Relaxed structures: CdZn7Te8

In CdZn7Te8, one Zn atom in 21 (site 6 of 7) was replaced by Al, Cu or In. All runs used one cell of 48 atoms, in which the atoms and the lattice relaxed.

CdZn7Te8 (Cm), relaxed in r2SCAN:
{"group": "Cm", "cell": {"a": 7.546, "b": 4.357, "c": 28.681, "beta": 95.03}, "sites": [["Cd", "2a", 0.3118, 0.5, 0.4355], ["Te", "2a", 0.0303, 0, 0.0909], ["Te", "2a", 0.033, 0.5, 0.5989], ["Te", "2a", 0.156, 0.5, 0.9679], ["Te", "2a", 0.1588, 0, 0.4764], ["Te", "2a", 0.279, 0.5, 0.3369], ["Te", "2a", 0.2816, 0, 0.8449], ["Te", "2a", 0.4046, 0, 0.2138], ["Te", "2a", 0.4073, 0.5, 0.7219], ["Zn", "2a", 0.0612, 0, 0.1835], ["Zn", "2a", 0.0639, 0.5, 0.6916], ["Zn", "2a", 0.1868, 0.5, 0.0605], ["Zn", "2a", 0.1896, 0, 0.5688], ["Zn", "2a", 0.3125, 0, 0.9375], ["Zn", "2a", 0.4355, 0, 0.3065], ["Zn", "2a", 0.4382, 0.5, 0.8146]]}

CdZn7Te8 (Cm), relaxed in PBEsol:
{"group": "Cm", "cell": {"a": 7.485, "b": 4.322, "c": 28.436, "beta": 95.02}, "sites": [["Cd", "2a", 0.3118, 0.5, 0.4354], ["Te", "2a", 0.0303, 0, 0.0909], ["Te", "2a", 0.0329, 0.5, 0.5988], ["Te", "2a", 0.156, 0.5, 0.9679], ["Te", "2a", 0.1587, 0, 0.4762], ["Te", "2a", 0.279, 0.5, 0.337], ["Te", "2a", 0.2816, 0, 0.8449], ["Te", "2a", 0.4047, 0, 0.214], ["Te", "2a", 0.4073, 0.5, 0.7218], ["Zn", "2a", 0.0612, 0, 0.1836], ["Zn", "2a", 0.0638, 0.5, 0.6915], ["Zn", "2a", 0.1869, 0.5, 0.0606], ["Zn", "2a", 0.1895, 0, 0.5686], ["Zn", "2a", 0.3125, 0, 0.9376], ["Zn", "2a", 0.4356, 0, 0.3067], ["Zn", "2a", 0.4382, 0.5, 0.8145]]}

Al substituting for Zn (site 6 of 7) in CdZn7Te8 (Cm), 1 in 21, relaxed in r2SCAN:
48
Lattice="6.5686 -3.7982 -0.0006 -6.5686 -3.7982 -0.0006 0 2.5276 -28.4913" pbc="T T T"
Zn -2.189 -3.799 -26.739
Zn 2.19 -3.8 -26.738
Zn 0 -0.001 -26.738
Te 0 -5.067 -25.912
Te -2.189 -1.269 -25.911
Te 2.19 -1.268 -25.913
Zn -0.001 -5.067 -23.255
Zn -2.189 -1.269 -23.255
Zn 2.19 -1.268 -23.255
Te -4.379 -2.535 -22.412
Te 0 -2.537 -22.411
Te 4.379 -2.537 -22.411
Zn -4.379 -2.535 -19.76
Zn 0 -2.536 -19.76
Zn 4.379 -2.536 -19.76
Te -2.19 -3.803 -18.904
Te 2.19 -3.803 -18.906
Te 0 -0.005 -18.904
Cd -2.19 -3.802 -16.088
Cd 2.19 -3.801 -16.089
Cd 0 -0.004 -16.088
Te 0 -5.07 -14.93
Te -2.189 -1.272 -14.93
Te 2.19 -1.271 -14.93
Zn -0.005 -5.071 -12.297
Zn -2.185 -1.273 -12.296
Zn 2.19 -1.266 -12.296
Te -4.379 -2.531 -11.438
Te 0.006 -2.542 -11.436
Te 4.373 -2.542 -11.436
Zn -4.379 -2.559 -8.803
Zn -0.019 -2.525 -8.801
Zn 4.398 -2.525 -8.801
Te -2.19 -3.803 -7.947
Te 2.19 -3.805 -7.931
Te 0 -0.005 -7.947
Zn -2.185 -3.794 -5.322
Al 2.19 -3.791 -5.253
Zn -0.004 0.004 -5.322
Te -0.021 -5.083 -4.414
Te -2.168 -1.285 -4.413
Te 2.19 -1.226 -4.413
Zn 0.005 -5.058 -1.708
Zn -2.195 -1.26 -1.708
Zn 2.19 -1.265 -1.71
Te -4.379 -2.532 -0.918
Te -0.002 -2.528 -0.92
Te 4.381 -2.528 -0.92

Al substituting for Zn (site 6 of 7) in CdZn7Te8 (Cm), 1 in 21, relaxed in PBEsol:
48
Lattice="6.5215 -3.77 -0.001 -6.5215 -3.77 -0.001 0 2.5061 -28.2265" pbc="T T T"
Zn -2.173 -3.775 -26.484
Zn 2.174 -3.776 -26.483
Zn -0.001 -0.005 -26.483
Te 0 -5.034 -25.669
Te -2.174 -1.264 -25.668
Te 2.174 -1.263 -25.671
Zn -0.001 -5.033 -23.032
Zn -2.173 -1.263 -23.031
Zn 2.174 -1.262 -23.033
Te -4.348 -2.52 -22.199
Te 0 -2.521 -22.199
Te 4.347 -2.521 -22.199
Zn -4.348 -2.519 -19.566
Zn 0 -2.52 -19.566
Zn 4.348 -2.52 -19.566
Te -2.174 -3.778 -18.725
Te 2.174 -3.778 -18.726
Te 0 -0.008 -18.724
Cd -2.174 -3.774 -15.938
Cd 2.174 -3.773 -15.938
Cd 0 -0.004 -15.937
Te 0 -5.032 -14.797
Te -2.173 -1.262 -14.797
Te 2.174 -1.261 -14.797
Zn -0.005 -5.032 -12.183
Zn -2.169 -1.262 -12.182
Zn 2.174 -1.255 -12.182
Te -4.348 -2.511 -11.344
Te 0.006 -2.522 -11.342
Te 4.342 -2.522 -11.342
Zn -4.348 -2.542 -8.727
Zn -0.021 -2.504 -8.725
Zn 4.369 -2.504 -8.725
Te -2.174 -3.774 -7.884
Te 2.174 -3.776 -7.885
Te 0 -0.004 -7.883
Zn -2.17 -3.767 -5.28
Zn -0.004 0.003 -5.279
Al 2.174 -3.764 -5.225
Te -0.021 -5.044 -4.37
Te -2.153 -1.274 -4.369
Te 2.174 -1.22 -4.369
Zn 0.008 -5.02 -1.688
Zn -2.182 -1.25 -1.687
Zn 2.174 -1.261 -1.688
Te -4.348 -2.517 -0.907
Te -0.004 -2.51 -0.909
Te 4.351 -2.51 -0.909

Cu substituting for Zn (site 6 of 7) in CdZn7Te8 (Cm), 1 in 21, relaxed in r2SCAN:
48
Lattice="6.5228 -3.7655 0.0035 -6.5228 -3.7655 0.0035 0 2.5364 -28.5004" pbc="T T T"
Zn 2.174 -3.75 -26.802
Zn -2.174 -3.748 -26.801
Zn 0 0.017 -26.805
Te 0 -5.003 -25.923
Te -2.174 -1.237 -25.927
Te 2.174 -1.238 -25.928
Zn 0 -5.003 -23.283
Zn -2.174 -1.238 -23.286
Zn 2.174 -1.238 -23.287
Te -4.349 -2.492 -22.412
Te 0 -2.492 -22.412
Te 4.348 -2.492 -22.412
Zn -4.349 -2.492 -19.767
Zn 0 -2.492 -19.767
Zn 4.348 -2.492 -19.767
Te -2.174 -3.746 -18.894
Te 2.174 -3.746 -18.893
Te 0 0.02 -18.898
Cd -2.174 -3.748 -16.078
Cd 2.174 -3.748 -16.076
Cd 0 0.017 -16.082
Te -0.001 -5.002 -14.903
Te -2.174 -1.237 -14.907
Te 2.174 -1.235 -14.906
Zn 0 -5.003 -12.254
Zn -2.175 -1.238 -12.258
Zn 2.174 -1.237 -12.257
Te -4.349 -2.489 -11.401
Te 0.001 -2.492 -11.405
Te 4.347 -2.492 -11.405
Zn -4.349 -2.468 -8.737
Zn 0.025 -2.509 -8.743
Zn 4.324 -2.509 -8.743
Te -2.173 -3.749 -7.903
Te -0.001 0.016 -7.906
Te 2.174 -3.746 -7.842
Cu 2.174 -3.764 -5.252
Zn -2.172 -3.764 -5.241
Zn -0.002 0.002 -5.244
Te 2.174 -1.305 -4.458
Te -2.222 -1.224 -4.453
Te 0.048 -4.99 -4.449
Zn -0.002 -5.03 -1.825
Zn -2.172 -1.265 -1.828
Zn 2.174 -1.264 -1.83
Te -4.349 -2.517 -0.942
Te 0.001 -2.518 -0.94
Te 4.347 -2.518 -0.94

Cu substituting for Zn (site 6 of 7) in CdZn7Te8 (Cm), 1 in 21, relaxed in PBEsol:
48
Lattice="6.4684 -3.734 0.0019 -6.4684 -3.734 0.0019 0 2.504 -28.2571" pbc="T T T"
Zn -2.156 -3.723 -26.576
Zn 2.156 -3.724 -26.577
Zn 0 0.011 -26.578
Te 0 -4.967 -25.705
Te -2.156 -1.233 -25.707
Te 2.156 -1.234 -25.709
Zn 0 -4.968 -23.086
Zn -2.156 -1.234 -23.088
Zn 2.156 -1.235 -23.089
Te -4.312 -2.479 -22.221
Te 0 -2.478 -22.22
Te 4.312 -2.478 -22.22
Zn -4.312 -2.479 -19.597
Zn 0 -2.48 -19.597
Zn 4.312 -2.48 -19.597
Te -2.156 -3.723 -18.732
Te 2.156 -3.723 -18.73
Te 0 0.011 -18.733
Cd -2.156 -3.726 -15.946
Cd 2.156 -3.726 -15.944
Cd 0 0.008 -15.948
Te -0.001 -4.97 -14.781
Te -2.155 -1.236 -14.783
Te 2.156 -1.234 -14.783
Zn 0 -4.971 -12.153
Zn -2.156 -1.237 -12.154
Zn 2.156 -1.236 -12.154
Te -4.312 -2.478 -11.306
Te 0.001 -2.481 -11.308
Te 4.311 -2.481 -11.308
Zn -4.312 -2.453 -8.663
Zn 0.025 -2.496 -8.666
Zn 4.287 -2.496 -8.666
Te -2.156 -3.725 -7.835
Te 2.156 -3.724 -7.767
Te -0.001 0.009 -7.837
Zn -2.155 -3.733 -5.191
Cu 2.156 -3.733 -5.211
Zn -0.001 0.001 -5.193
Te 0.055 -4.944 -4.42
Te 2.156 -1.305 -4.425
Te -2.212 -1.21 -4.422
Zn -0.003 -4.983 -1.815
Zn -2.153 -1.249 -1.817
Zn 2.156 -1.246 -1.818
Te -4.312 -2.49 -0.938
Te 0.002 -2.493 -0.936
Te 4.31 -2.493 -0.936

In substituting for Zn (site 6 of 7) in CdZn7Te8 (Cm), 1 in 21, relaxed in r2SCAN:
48
Lattice="6.581 -3.7994 -0.0003 -6.581 -3.7994 -0.0003 0 2.5304 -28.6672" pbc="T T T"
Zn -2.202 -3.806 -26.876
Zn 2.194 -3.792 -26.877
Zn 0.008 -0.006 -26.875
Te 0 -5.067 -26.04
Te -2.194 -1.268 -26.039
Te 2.194 -1.268 -26.015
Zn 0 -5.068 -23.381
Zn -2.194 -1.268 -23.38
Zn 2.194 -1.269 -23.362
Te -4.387 -2.533 -22.527
Te -0.003 -2.536 -22.527
Te 4.39 -2.536 -22.527
Zn -4.387 -2.535 -19.873
Zn -0.003 -2.535 -19.873
Zn 4.391 -2.535 -19.873
Te -2.195 -3.802 -19.018
Te 2.194 -3.8 -19.029
Te 0.001 -0.002 -19.018
Cd -2.194 -3.801 -16.197
Cd 2.194 -3.801 -16.212
Cd 0 -0.002 -16.197
Te 0.004 -5.065 -15.053
Te -2.198 -1.266 -15.053
Te 2.194 -1.273 -15.052
Zn 0.005 -5.065 -12.415
Zn -2.199 -1.265 -12.414
Zn 2.194 -1.274 -12.413
Te -4.387 -2.545 -11.56
Te -0.009 -2.53 -11.56
Te 4.397 -2.53 -11.56
Zn -4.387 -2.567 -8.918
Zn -0.028 -2.518 -8.918
Zn 4.416 -2.518 -8.918
Te 2.194 -3.801 -8.164
Te -2.194 -3.801 -8.008
Te 0 -0.002 -8.008
Zn -2.194 -3.8 -5.366
Zn 0 0 -5.366
In 2.194 -3.799 -5.262
Te -0.192 -5.177 -4.367
Te -2.001 -1.377 -4.366
Te 2.194 -1.044 -4.365
Zn -0.029 -5.082 -1.7
Zn -2.165 -1.283 -1.699
Zn 2.194 -1.233 -1.698
Te -4.387 -2.508 -0.87
Te 0.021 -2.545 -0.869
Te 4.366 -2.545 -0.869

In substituting for Zn (site 6 of 7) in CdZn7Te8 (Cm), 1 in 21, relaxed in PBEsol:
48
Lattice="6.5309 -3.7709 -0.0006 -6.5309 -3.7709 -0.0006 0 2.5097 -28.3927" pbc="T T T"
Zn -2.184 -3.779 -26.609
Zn 2.177 -3.767 -26.61
Zn 0.007 -0.008 -26.608
Te 0 -5.032 -25.791
Te -2.177 -1.261 -25.791
Te 2.177 -1.261 -25.768
Zn 0 -5.032 -23.153
Zn -2.177 -1.261 -23.153
Zn 2.177 -1.262 -23.135
Te -4.354 -2.516 -22.313
Te -0.003 -2.52 -22.313
Te 4.357 -2.52 -22.313
Zn -4.354 -2.518 -19.68
Zn -0.004 -2.518 -19.68
Zn 4.358 -2.518 -19.68
Te -2.178 -3.776 -18.837
Te 2.177 -3.774 -18.848
Te 0.001 -0.005 -18.836
Cd 2.177 -3.772 -16.062
Cd -2.177 -3.773 -16.046
Cd 0 -0.002 -16.046
Te 0.005 -5.027 -14.916
Te -2.182 -1.256 -14.916
Te 2.177 -1.264 -14.914
Zn 0.005 -5.026 -12.3
Zn -2.182 -1.255 -12.299
Zn 2.177 -1.264 -12.298
Te -4.354 -2.524 -11.454
Te -0.008 -2.511 -11.454
Te 4.362 -2.511 -11.454
Zn -4.354 -2.552 -8.833
Zn -0.032 -2.496 -8.832
Zn 4.386 -2.496 -8.832
Te 2.177 -3.772 -8.097
Te -2.177 -3.772 -7.936
Te 0 -0.001 -7.936
Zn -2.177 -3.771 -5.318
Zn 0 0 -5.317
In 2.177 -3.769 -5.229
Te -0.177 -5.13 -4.322
Te -2 -1.359 -4.322
Te 2.177 -1.051 -4.321
Zn -0.023 -5.041 -1.668
Zn -2.154 -1.27 -1.668
Zn 2.177 -1.231 -1.667
Te -4.354 -2.493 -0.861
Te 0.018 -2.525 -0.86
Te 4.336 -2.525 -0.86
